Crystal record: Al2NiSi (P63/mmc)

Al2NiSi was modelled from Mg2NiSi (P63/mmc) by replacing Mg by Al.

Method
We optimised the atoms and lattice with plane-wave r2SCAN in our DFT code, keeping the symmetry. For comparison we relaxed it with PBEsol (our DFT code), the machine-learned potential MACE-MPA-0 and LDA (VASP).

Computing times, on virtual CPUs of a shared Intel Xeon server
Method | k-points | One run
r2SCAN (our DFT code) | 11×11×5 | 43 s on 1 CPU
r2SCAN (VASP) | 11×11×5 | not given
PBEsol (our DFT code) | 11×11×5 | 31 s on 1 CPU
LDA (VASP) | 11×11×5 | not given
r2SCAN+rVV10 (our DFT code) | 11×11×5 | 32 s on 1 CPU
MS-PBEl (VASP) | 11×11×5 | not given
HSE06 (our DFT code) | 9×9×4 | 78 s on 4 CPUs
HISS (our DFT code) | 9×9×4 | 60 s on 4 CPUs
MACE-MPA-0 | n/a | under 1 s on 1 CPU
PBEsol+DMFT (w2dynamics) | 12×12×6 | not given
One run is the wall time to compute the 8-atom cell from scratch, at fixed geometry with those k-points, plus any analysis of its bands, orbitals and charges, which differs between methods. DMFT's k-points and times are for primitive cells, which can have fewer atoms, and one run covers its bands and all the iterations of its loop.

A machine-learned potential finds that this structure, once disturbed, distorts and gains at least 113 meV per atom. The properties listed below are for a state with no moment on Ni. The density of states is a broadened average over interpolated bands, and can be 20% or more from the value at the Fermi level itself.

Structure
data_Al2NiSi
_symmetry_space_group_name_H-M 'P63/mmc'
_symmetry_Int_Tables_number 194
_cell_length_a 4.129
_cell_length_b 4.129
_cell_length_c 7.523
_cell_angle_alpha 90
_cell_angle_beta 90
_cell_angle_gamma 120
loop_
_atom_site_label
_atom_site_fract_x
_atom_site_fract_y
_atom_site_fract_z
Al1 0.6667 0.3333 0.0777
Si1 0 0 0.25
Ni1 0.3333 0.6667 0.25

Properties
Property | r2SCAN | PBEsol | MACE-MPA-0 | LDA
Formation energy (eV/atom) | −0.103 | −0.177 | −0.161 | −0.185
Volume per atom (Å³) | 13.89 | 13.92 | 14.14 | 13.65
Density of states at E_F (states/eV per atom) | 0.48 | 0.48 | n/a | 0.47

It has no band gap in r2SCAN. It has none in HSE06 or HISS either. Dynamical mean-field theory (PBEsol+DMFT in w2dynamics; U = 8.5 eV and J = 0.93 eV on Ni d) describes the paramagnet at 600 K. Such results depend on U and J. The paramagnet is a Fermi liquid. It has a mass enhancement of 1.1 and no large unscreened d moment.

Stability
At 0 K, PBEsol finds it unstable against strain.